Computed properties of NaSrGa6 (P4/mmm)

NaSrGa6 was modelled from NaEuGa6 (P4/mmm; itself made from SrPb3 by substitution) by replacing Eu by Sr.

We optimised the atoms and lattice with plane-wave PBE in VASP, keeping the symmetry. For comparison we relaxed it with the machine-learned potential MACE-MPA-0 and r2SCAN+D3(BJ) (VASP).

Computing times, on virtual CPUs of a shared server
Method | k-points | One run
PBE (VASP) | 8×8×4 | 50 s on 6 CPUs
r2SCAN+D3(BJ) (VASP) | 8×8×4 | 1.7 min on 8 CPUs
MACE-MPA-0 | n/a | under 1 s on 1 CPU
One run is the wall time to compute the 8-atom cell from scratch, at fixed geometry with those k-points, plus any analysis of its bands, orbitals and charges, which differs between methods.

A machine-learned potential finds that this structure, once disturbed, distorts and gains at least 86 meV per atom. The density of states is a broadened average over interpolated bands, and can be 20% or more from the value at the Fermi level itself.

data_NaSrGa6
_symmetry_space_group_name_H-M 'P4/mmm'
_symmetry_Int_Tables_number 123
_cell_length_a 4.448
_cell_length_b 4.448
_cell_length_c 8.718
_cell_angle_alpha 90
_cell_angle_beta 90
_cell_angle_gamma 90
loop_
_atom_site_label
_atom_site_fract_x
_atom_site_fract_y
_atom_site_fract_z
Na1 0 0 0
Ga1 0.5 0.5 0
Ga2 0 0.5 0.2337
Ga3 0.5 0.5 0.5
Sr1 0 0 0.5

Property | Method and value
Formation energy (eV/atom) | PBE gives −0.107, MACE-MPA-0 gives −0.126
Volume per atom (Å³) | PBE gives 21.56, MACE-MPA-0 gives 21.57, r2SCAN+D3(BJ) gives 20.17
Bulk modulus (GPa) | MACE-MPA-0 gives 35
Density of states at E_F (states/eV per atom) | PBE gives 0.45, r2SCAN+D3(BJ) gives 0.39

It has no band gap in PBE, and the states at the Fermi level are mainly Ga p.

At 0 K, MACE-MPA-0 finds it unstable, with imaginary vibration at the zone centre (down to 62i cm⁻¹).